Relaxed structures: LiMgAs

In LiMgAs, a fraction x of the As atoms was replaced by Bi. Every composition used one cell of 12 atoms with 4 of these sites, and the atoms and the lattice relaxed.

LiMgAs (F-43m), relaxed in PBEsol+D3 (GPAW):
{"group": "F-43m", "cell": {"a": 6.105}, "sites": [["As", "4d", 0.25, 0.25, 0.75], ["Li", "4a", 0, 0, 0], ["Mg", "4b", 0, 0, 0.5]]}

LiMgAs (F-43m), relaxed in r2SCAN (GPAW):
{"group": "F-43m", "cell": {"a": 6.177}, "sites": [["As", "4d", 0.25, 0.25, 0.75], ["Li", "4a", 0, 0, 0], ["Mg", "4b", 0, 0, 0.5]]}

LiMgAs (F-43m), relaxed in HSE06 (VASP):
{"group": "F-43m", "cell": {"a": 6.158}, "sites": [["As", "4d", 0.25, 0.25, 0.75], ["Li", "4a", 0, 0, 0], ["Mg", "4b", 0, 0, 0.5]]}

Li4Mg4BiAs3 (P-43m), relaxed in PBEsol+D3 (GPAW):
{"group": "P-43m", "cell": {"a": 6.252}, "sites": [["As", "3d", 0, 0, 0.5], ["Bi", "1b", 0.5, 0.5, 0.5], ["Li", "4e", 0.2457, 0.2457, 0.7543], ["Mg", "4e", 0.2401, 0.2401, 0.2401]]}

Li2Mg2BiAs (P-4m2), relaxed in PBEsol (VASP):
{"group": "P-4m2", "cell": {"a": 4.543, "c": 6.5}, "sites": [["As", "1d", 0, 0, 0.5], ["Bi", "1b", 0.5, 0.5, 0], ["Li", "2g", 0, 0.5, 0.2594], ["Mg", "2g", 0, 0.5, 0.7294]]}

Li2Mg2BiAs (P-4m2), relaxed in PBEsol+D3 (GPAW):
{"group": "P-4m2", "cell": {"a": 4.513, "c": 6.431}, "sites": [["As", "1d", 0, 0, 0.5], ["Bi", "1b", 0.5, 0.5, 0], ["Li", "2g", 0, 0.5, 0.258], ["Mg", "2g", 0, 0.5, 0.7287]]}

Li2Mg2BiAs (P-4m2), relaxed in r2SCAN (GPAW):
{"group": "P-4m2", "cell": {"a": 4.568, "c": 6.527}, "sites": [["As", "1d", 0, 0, 0.5], ["Bi", "1b", 0.5, 0.5, 0], ["Li", "2g", 0, 0.5, 0.2587], ["Mg", "2g", 0, 0.5, 0.7296]]}

Li2Mg2BiAs (P-4m2), relaxed in HSE06 (VASP):
{"group": "P-4m2", "cell": {"a": 4.55, "c": 6.506}, "sites": [["As", "1d", 0, 0, 0.5], ["Bi", "1b", 0.5, 0.5, 0], ["Li", "2g", 0, 0.5, 0.2588], ["Mg", "2g", 0, 0.5, 0.7293]]}

Li4Mg4Bi3As (P-43m), relaxed in PBEsol+D3 (GPAW):
{"group": "P-43m", "cell": {"a": 6.545}, "sites": [["As", "1b", 0.5, 0.5, 0.5], ["Bi", "3d", 0, 0, 0.5], ["Li", "4e", 0.2531, 0.2531, 0.7469], ["Mg", "4e", 0.2616, 0.2616, 0.2616]]}

LiMgBi (F-43m), relaxed in PBEsol+D3 (GPAW):
{"group": "F-43m", "cell": {"a": 6.69}, "sites": [["Bi", "4d", 0.25, 0.25, 0.75], ["Li", "4a", 0, 0, 0], ["Mg", "4b", 0, 0, 0.5]]}

LiMgBi (F-43m), relaxed in r2SCAN (GPAW):
{"group": "F-43m", "cell": {"a": 6.787}, "sites": [["Bi", "4d", 0.25, 0.25, 0.75], ["Li", "4a", 0, 0, 0], ["Mg", "4b", 0, 0, 0.5]]}
